Relaxed structures: TaNbSb2

Films of TaNbSb2 with (010) faces were cut to different thicknesses. Each has the bulk's composition, and bare surfaces. Indices refer to the conventional cell of the ordered crystal (Imm2). On the tetragonal axes of the simpler crystal in which Nb and Ta aren't told apart, (010) is of the type {100}. The in-plane lattice was held at the bulk's, and all atoms relaxed.

The (010) surface of TaNbSb2 (Imm2), 5.6 Å film, relaxed in PBEsol (VASP):
12
Lattice="12.0932 0 0 0 3.6863 0 0 0 16.7115" pbc="T T F"
Sb 10.079 0 5.95
Nb 0.244 1.843 6.24
Sb 7.532 1.843 6.836
Ta 2.292 0 6.932
Sb 0.028 0 8.356
Nb 6.068 0 8.356
Sb 3.935 1.843 8.356
Ta 10.089 1.843 8.356
Ta 2.292 0 9.779
Sb 7.532 1.843 9.876
Nb 0.244 1.843 10.472
Sb 10.079 0 10.761

The (010) surface of TaNbSb2 (Imm2), 7.4 Å film, relaxed in PBEsol (VASP):
16
Lattice="12.0932 0 0 0 3.6863 0 0 0 18.5673" pbc="T T F"
Sb 7.373 1.843 6.262
Sb 10.208 0 6.478
Ta 2.353 0 6.572
Nb 0.28 1.843 6.699
Nb 6.093 0 8.022
Sb 3.914 1.843 8.082
Ta 9.222 1.843 8.382
Sb 0.834 0 8.714
Sb 6.881 1.843 9.853
Ta 3.175 0 10.185
Sb 9.96 0 10.485
Nb 0.046 1.843 10.546
Nb 6.326 0 11.868
Ta 8.4 1.843 11.996
Sb 4.162 1.843 12.089
Sb 1.326 0 12.305

The (010) surface of TaNbSb2 (Imm2), 9.3 Å film, relaxed in PBEsol (VASP):
20
Lattice="12.0932 0 0 0 3.6863 0 0 0 20.4231" pbc="T T F"
Sb 7.076 1.843 6.3
Ta 2.516 0 6.491
Sb 10.259 0 6.473
Nb 0.382 1.843 6.554
Sb 4.014 1.843 8.165
Nb 6.157 0 8.32
Ta 9.033 1.843 8.265
Sb 0.935 0 8.555
Ta 3.228 0 10.212
Sb 9.876 0 10.212
Sb 7.01 1.843 10.212
Nb 11.922 1.843 10.212
Sb 0.935 0 11.868
Nb 6.157 0 12.103
Ta 9.033 1.843 12.159
Sb 4.014 1.843 12.258
Ta 2.516 0 13.933
Sb 10.259 0 13.95
Nb 0.382 1.843 13.869
Sb 7.076 1.843 14.123

The (010) surface of TaNbSb2 (Imm2), 11.1 Å film, relaxed in PBEsol (VASP):
24
Lattice="12.0932 0 0 0 3.6863 0 0 0 22.2789" pbc="T T F"
Sb 7.182 1.843 6.293
Sb 10.242 0 6.41
Ta 2.476 0 6.575
Nb 0.359 1.843 6.585
Nb 6.183 0 8.245
Sb 4.002 1.843 8.186
Ta 9.118 1.843 8.253
Sb 0.813 0 8.596
Sb 7.072 1.843 10.127
Ta 3.079 0 10.157
Sb 9.965 0 10.221
Nb 12.018 1.843 10.405
Nb 5.971 0 11.873
Sb 3.918 1.843 12.057
Ta 9.126 1.843 12.121
Sb 1.026 0 12.151
Sb 6.86 1.843 13.683
Ta 3.071 0 14.025
Nb 0.136 1.843 14.034
Sb 10.048 0 14.093
Nb 6.406 0 15.693
Ta 8.522 1.843 15.704
Sb 4.196 1.843 15.869
Sb 1.135 0 15.986
